Relaxed structures: PdCu

Films of PdCu with (110) faces were cut to different thicknesses. Each has the bulk's composition, and bare surfaces. The in-plane lattice was held at the bulk's, and all atoms relaxed.

The (110) surface of PdCu (Pm-3m), 6.4 Å film, relaxed in PBE (VASP):
6
Lattice="3.0154 0 0 0 4.2644 0 0 0 17.2644" pbc="T T F"
Pd 1.508 0 6.529
Cu 0 2.132 6.522
Cu 0 0 8.632
Pd 1.508 2.132 8.632
Pd 1.508 0 10.736
Cu 0 2.132 10.742

The (110) surface of PdCu (Pm-3m), 6.4 Å film, relaxed in LDA (SIESTA):
6
Lattice="2.9278 0 0 0 4.1405 0 0 0 17.2644" pbc="T T F"
Pd 1.464 0 6.591
Cu 0 2.07 6.582
Cu 0 0 8.632
Pd 1.464 2.07 8.632
Pd 1.464 0 10.673
Cu 0 2.07 10.683

The (110) surface of PdCu (Pm-3m), 8.5 Å film, relaxed in PBE (VASP):
8
Lattice="3.0154 0 0 0 4.2644 0 0 0 19.3966" pbc="T T F"
Pd 1.508 0 6.532
Cu 0 2.132 6.525
Cu 0 0 8.629
Pd 1.508 2.132 8.638
Pd 1.508 0 10.759
Cu 0 2.132 10.767
Cu 0 0 12.872
Pd 1.508 2.132 12.864

The (110) surface of PdCu (Pm-3m), 8.5 Å film, relaxed in LDA (SIESTA):
8
Lattice="2.9278 0 0 0 4.1405 0 0 0 19.3966" pbc="T T F"
Pd 1.464 0 6.626
Cu 0 2.07 6.616
Cu 0 0 8.663
Pd 1.464 2.07 8.668
Pd 1.464 0 10.729
Cu 0 2.07 10.734
Cu 0 0 12.78
Pd 1.464 2.07 12.771

The (110) surface of PdCu (Pm-3m), 10.7 Å film, relaxed in PBE (VASP):
10
Lattice="3.0154 0 0 0 4.2644 0 0 0 21.5288" pbc="T T F"
Pd 1.508 0 6.533
Cu 0 2.132 6.517
Cu 0 0 8.635
Pd 1.508 2.132 8.633
Pd 1.508 0 10.764
Cu 0 2.132 10.764
Cu 0 0 12.894
Pd 1.508 2.132 12.896
Pd 1.508 0 14.996
Cu 0 2.132 15.012

The (110) surface of PdCu (Pm-3m), 10.7 Å film, relaxed in LDA (SIESTA):
10
Lattice="2.9278 0 0 0 4.1405 0 0 0 21.5288" pbc="T T F"
Cu 0 2.07 6.642
Pd 1.464 0 6.657
Cu 0 0 8.697
Pd 1.464 2.07 8.696
Pd 1.464 0 10.764
Cu 0 2.07 10.764
Cu 0 0 12.831
Pd 1.464 2.07 12.833
Pd 1.464 0 14.872
Cu 0 2.07 14.887

The (110) surface of PdCu (Pm-3m), 12.8 Å film, relaxed in PBE (VASP):
12
Lattice="3.0154 0 0 0 4.2644 0 0 0 23.661" pbc="T T F"
Pd 1.508 0 6.529
Cu 0 2.132 6.519
Cu 0 0 8.629
Pd 1.508 2.132 8.635
Pd 1.508 0 10.761
Cu 0 2.132 10.769
Cu 0 0 12.892
Pd 1.508 2.132 12.9
Pd 1.508 0 15.026
Cu 0 2.132 15.032
Cu 0 0 17.142
Pd 1.508 2.132 17.132

The (110) surface of PdCu (Pm-3m), 12.8 Å film, relaxed in LDA (SIESTA):
12
Lattice="2.9278 0 0 0 4.1405 0 0 0 23.661" pbc="T T F"
Pd 1.464 0 6.686
Cu 0 2.07 6.675
Cu 0 0 8.724
Pd 1.464 2.07 8.73
Pd 1.464 0 10.792
Cu 0 2.07 10.801
Cu 0 0 12.86
Pd 1.464 2.07 12.869
Pd 1.464 0 14.931
Cu 0 2.07 14.937
Cu 0 0 16.986
Pd 1.464 2.07 16.975
